Computed properties of LaAsS2 (Cm)

LaAsS2 was modelled from ScBiS2 (P1) by replacing Bi by As, then replacing Sc by La.

PBEsol: plane-wave DFT (our DFT code), gave the structure
HSE06: hybrid DFT (our DFT code), at the PBEsol geometry
PET-MAD-S 1.6+D3(BJ): machine-learned potential, relaxed for itself

Computing times, on virtual CPUs of a shared AMD EPYC server
Method | k-points | One run
PBEsol (our DFT code) | 7×4×3 | 59 s on 1 CPU
r2SCAN (our DFT code) | 7×4×3 | 50 s on 1 CPU
mTASK (VASP) | 7×4×3 | not given
HSE06 (our DFT code) | 4×2×2 | 75 s on 1 CPU
HISS (our DFT code) | 4×2×2 | 79 s on 1 CPU
RPA@r2SCAN (VASP) | n/a | not given
PET-MAD-S 1.6+D3(BJ) | n/a | under 1 s on 1 CPU
One run is the wall time to compute the 8-atom cell from scratch, at fixed geometry with those k-points, plus any analysis of its bands, orbitals and charges, which differs between methods. The RPA's time for a cell covers about twenty starts of its program, on the primitive cell and several k-meshes, which count as one run.

The formation energy's elemental references include the S8 molecule.

Property | Method and value
Band gap (eV) | PBEsol gives 0.72, HSE06 gives 1.32
Formation energy (eV/atom) | PBEsol gives −1.257, PET-MAD-S 1.6+D3(BJ) gives −1.506
Volume per atom (Å³) | PBEsol gives 29.14, PET-MAD-S 1.6+D3(BJ) gives 29.99
Bulk modulus (GPa) | PBEsol gives 31, PET-MAD-S 1.6+D3(BJ) gives 30
Harmonic-mean electron mass (m_e) | PBEsol gives 0.599
Harmonic-mean hole mass (m_e) | PBEsol gives 1.38

In PBEsol the gap is nearly direct; the valence edge is mainly As p and S p. mTASK in the program VASP disagrees on the harmonic-mean hole mass, giving 2.21 m_e. LDA in the program GPAW has no result, as it didn't converge within the allowed steps.

At 0 K, PBEsol finds no imaginary vibration at the zone centre. The RPA's numerical error is about 5 meV per atom in a crystal with a clear gap and 15 in one without, or at times three times that, so it doesn't resolve smaller differences. In RPA@r2SCAN (VASP), at the PBEsol geometry and so with some strain energy, this crystal's formation energy from the elements is −1.412 eV/atom.

The crystal is monoclinic (Cm). Its primitive cell in POSCAR format:
LaAsS2
1.0
4.1311 0.011 -0.2487
-0.0502 7.4545 -0.5036
-1.6031 -1.2571 7.7512
S La As
4 2 2
Direct
0.0547 0.0444 0.3142
0.246 0.7981 0.6967
0.5436 0.6253 0.2918
0.7256 0.3499 0.6558
0.1268 0.4482 0.4583
0.6764 0.9712 0.5576
0.9098 0.8922 0.0243
0.3973 0.672 0.9993

La has 6 S at 2.76 to 2.97 Å.